Relaxed structures: Pb2Hg4Se3S3

Biaxial strain was applied to Pb2Hg4Se3S3 in the (001) plane. Positive strain is tensile. Indices refer to the conventional cell of the ordered crystal (P1). The atoms and the rest of the lattice relaxed, so that the only stress is the imposed one.

Pb2Hg4Se3S3 (P1), relaxed in PBEsol (our DFT code):
12
Lattice="0.012 -6.9353 0 -0.0383 -3.3318 7.2924 -6.8029 0.0014 -0.0005" pbc="T T T"
Hg -0.018 -4.596 0.005
Hg -3.368 -2.279 0.053
S -0.845 -2.199 0.346
S -0.761 -5.62 2.202
Pb -3.478 -5.386 2.37
Se -4.208 -1.223 2.368
Hg -0.08 -8.063 2.513
Hg -3.437 -2.276 4.654
Se -0.773 -9.012 4.895
Pb -0.115 -4.871 4.995
S -4.202 -4.651 5.133
Se -4.257 -8.09 6.926

Pb2Hg4Se3S3 (P1), relaxed in BEEF-vdW (VASP) (doubtful: it relaxed to a cell whose proportions differ from the given one's by over 8%):
12
Lattice="-0.0013 -7.5652 -0.0892 -0.0504 -3.5374 7.1702 -7.1599 -0.0121 0.0028" pbc="T T T"
Hg -0.033 -5.025 -0.028
Hg -3.54 -2.487 -0.001
S -0.914 -2.522 0.224
S -0.847 -6.256 2.119
Pb -3.644 -6.108 2.316
Se -4.463 -1.372 2.334
Hg -0.048 -1.191 2.306
Se -0.861 -9.722 4.719
Hg -3.571 -2.419 4.746
Pb -0.097 -5.016 4.847
S -4.471 -4.854 4.995
Se -4.527 -8.587 6.836

Pb2Hg4Se3S3 (P1), +1% biaxial strain in the (001) plane, relaxed in r2SCAN (our DFT code):
12
Lattice="0.0092 -7.0723 -0.0333 -0.0404 -3.3633 7.3122 -6.8956 -0.0014 -0.0004" pbc="T T T"
Hg 0.003 -4.711 -0.001
Hg -3.4 -2.296 0.036
S -0.85 -2.279 0.321
S -0.805 -5.78 2.16
Pb -3.532 -5.534 2.347
Se -4.269 -1.247 2.375
Hg -0.09 -1.166 2.492
Hg -3.474 -2.279 4.7
Se -0.789 -9.163 4.875
Pb -0.118 -4.899 5
S -4.291 -4.661 5.157
Se -4.31 -8.168 6.932

Pb2Hg4Se3S3 (P1), +1% biaxial strain in the (001) plane, relaxed in PBEsol (our DFT code):
12
Lattice="0.0117 -7.0099 -0.0067 -0.0429 -3.3607 7.2127 -6.8725 0.001 0.0032" pbc="T T T"
Hg -3.398 -2.297 0.057
S -0.872 -2.264 0.342
S -0.768 -5.714 2.17
Pb -3.492 -5.469 2.342
Se -4.264 -1.224 2.348
Hg -0.066 -8.149 2.462
Hg -3.466 -2.288 4.626
Se -0.799 -9.119 4.83
Pb -0.097 -4.897 4.939
S -4.251 -4.658 5.079
Se -4.328 -8.125 6.847
Hg -0.069 -8.016 7.204

Pb2Hg4Se3S3 (P1), +1% biaxial strain in the (001) plane, relaxed in BEEF-vdW (VASP) (doubtful: it relaxed to a cell whose proportions differ from the given one's by over 8%):
12
Lattice="-0.0024 -7.6564 -0.0808 -0.0545 -3.5879 7.0543 -7.2344 -0.0133 0.0056" pbc="T T T"
Hg -0.037 -5.088 -0.031
Hg -3.562 -2.517 -0.004
S -0.936 -2.588 0.209
S -0.838 -6.361 2.103
Pb -3.655 -6.219 2.303
Se -4.537 -1.385 2.297
Hg -0.049 -1.211 2.255
Se -0.906 -9.86 4.645
Hg -3.626 -2.436 4.695
Pb -0.072 -5.057 4.759
S -4.506 -4.888 4.902
Se -4.596 -8.662 6.756

Pb2Hg4Se3S3 (P1), +2% biaxial strain in the (001) plane, relaxed in r2SCAN (our DFT code):
12
Lattice="0.0093 -7.1423 -0.0433 -0.0449 -3.3874 7.2297 -6.9639 -0.0014 0.0036" pbc="T T T"
Hg -0.005 -4.771 -0.023
Hg -3.424 -2.312 0.037
S -0.875 -2.341 0.315
S -0.813 -5.868 2.123
Pb -3.547 -5.611 2.321
Se -4.322 -1.249 2.354
Hg -0.072 -1.172 2.442
Hg -3.503 -2.286 4.675
Se -0.815 -9.261 4.805
Pb -0.104 -4.923 4.939
S -4.342 -4.663 5.103
Se -4.379 -8.198 6.854

Pb2Hg4Se3S3 (P1), +2% biaxial strain in the (001) plane, relaxed in PBEsol (our DFT code):
12
Lattice="0.0118 -7.0793 -0.0109 -0.0467 -3.3898 7.1324 -6.9406 0.001 0.0065" pbc="T T T"
Hg -3.428 -2.31 0.061
S -0.901 -2.328 0.336
S -0.772 -5.804 2.142
Pb -3.504 -5.547 2.318
Se -4.318 -1.224 2.331
Hg -0.063 -1.153 2.418
Hg -3.494 -2.297 4.604
Se -0.823 -9.222 4.764
Pb -0.077 -4.924 4.883
S -4.296 -4.664 5.023
Se -4.399 -8.155 6.775
Hg -0.082 -8.104 7.109

Pb2Hg4Se3S3 (P1), +2% biaxial strain in the (001) plane, relaxed in BEEF-vdW (VASP) (doubtful: it relaxed to a cell whose proportions differ from the given one's by over 8%):
12
Lattice="-0.0024 -7.7317 -0.0531 -0.0576 -3.6484 6.9549 -7.306 -0.0134 0.0077" pbc="T T T"
Hg -0.043 -5.148 -0.031
Hg -3.587 -2.535 0.009
S -0.962 -2.645 0.19
S -0.816 -6.444 2.11
Hg -0.055 -1.232 2.2
Pb -3.656 -6.319 2.307
Se -4.614 -1.402 2.276
Se -0.954 -9.986 4.59
Pb -0.041 -5.102 4.688
Hg -3.685 -2.462 4.664
S -4.525 -4.938 4.82
Se -4.665 -8.738 6.716

Pb2Hg4Se3S3 (P1), +3% biaxial strain in the (001) plane, relaxed in r2SCAN (our DFT code):
12
Lattice="0.0095 -7.2123 -0.0517 -0.0488 -3.4124 7.1438 -7.0322 -0.0014 0.007" pbc="T T T"
Hg -3.45 -2.333 0.038
S -0.9 -2.399 0.304
S -0.821 -5.954 2.088
Pb -3.564 -5.693 2.299
Se -4.377 -1.256 2.332
Hg -0.053 -1.177 2.386
Se -0.84 -9.353 4.732
Hg -3.53 -2.297 4.653
Pb -0.09 -4.941 4.873
S -4.392 -4.669 5.044
Se -4.447 -8.233 6.778
Hg -0.061 -8.237 7.103

Pb2Hg4Se3S3 (P1), +3% biaxial strain in the (001) plane, relaxed in PBEsol (our DFT code):
12
Lattice="0.012 -7.1486 -0.012 -0.0502 -3.4211 7.0487 -7.0086 0.0011 0.0095" pbc="T T T"
Hg -3.456 -2.326 0.062
S -0.93 -2.389 0.331
S -0.773 -5.891 2.121
Pb -3.518 -5.628 2.296
Se -4.375 -1.229 2.31
Hg -0.049 -1.165 2.367
Hg -3.523 -2.306 4.579
Se -0.849 -9.323 4.698
Pb -0.058 -4.949 4.826
S -4.337 -4.675 4.959
Se -4.47 -8.192 6.703
Hg -0.094 -8.191 7.017

Pb2Hg4Se3S3 (P1), +3% biaxial strain in the (001) plane, relaxed in BEEF-vdW (VASP) (doubtful: it relaxed to a cell whose proportions differ from the given one's by over 8%):
12
Lattice="-0.0024 -7.8065 -0.0011 -0.0601 -3.7285 6.8611 -7.3777 -0.0136 0.0094" pbc="T T T"
Hg -3.617 -2.562 0.024
S -0.992 -2.698 0.18
S -0.778 -6.524 2.147
Hg -0.076 -1.264 2.174
Pb -3.65 -6.421 2.315
Se -4.699 -1.418 2.252
Hg -3.756 -10.307 4.61
Se -1.008 -10.132 4.567
Pb -7.375 -5.175 4.649
S -4.522 -5.012 4.735
Se -4.738 -8.838 6.693
Hg -0.112 -8.922 6.858

Pb2Hg4Se3S3 (P1), +3% biaxial strain in the (001) plane, other dimensions held, relaxed in r2SCAN (our DFT code):
12
Lattice="0.0094 -7.2123 -0.0233 -0.0373 -3.4411 7.3898 -7.0322 -0.0014 -0.0041" pbc="T T T"
Hg -0.028 -4.794 -0.011
Hg -3.483 -2.355 0.041
S -0.896 -2.342 0.273
S -0.842 -5.931 2.146
Pb -3.592 -5.76 2.384
Se -4.348 -1.355 2.443
Hg -0.016 -1.149 2.399
Se -0.805 -9.284 4.892
Hg -3.48 -2.357 4.869
Pb -0.106 -4.9 5.056
S -4.394 -4.724 5.251
Se -4.428 -8.319 7.073

Pb2Hg4Se3S3 (P1), +3% biaxial strain in the (001) plane, other dimensions held, relaxed in PBEsol (our DFT code):
12
Lattice="0.0119 -7.1487 0 -0.0402 -3.4344 7.2895 -7.0086 0.0011 0" pbc="T T T"
Hg -0.033 -4.737 0.001
Hg -3.465 -2.35 0.046
S -0.908 -2.326 0.296
S -0.798 -5.863 2.174
Pb -3.554 -5.7 2.383
Se -4.355 -1.334 2.402
Hg -0.039 -1.147 2.405
Hg -3.498 -2.343 4.767
Se -0.823 -9.233 4.856
Pb -0.084 -4.889 4.983
S -4.343 -4.719 5.152
Se -4.433 -8.269 6.981
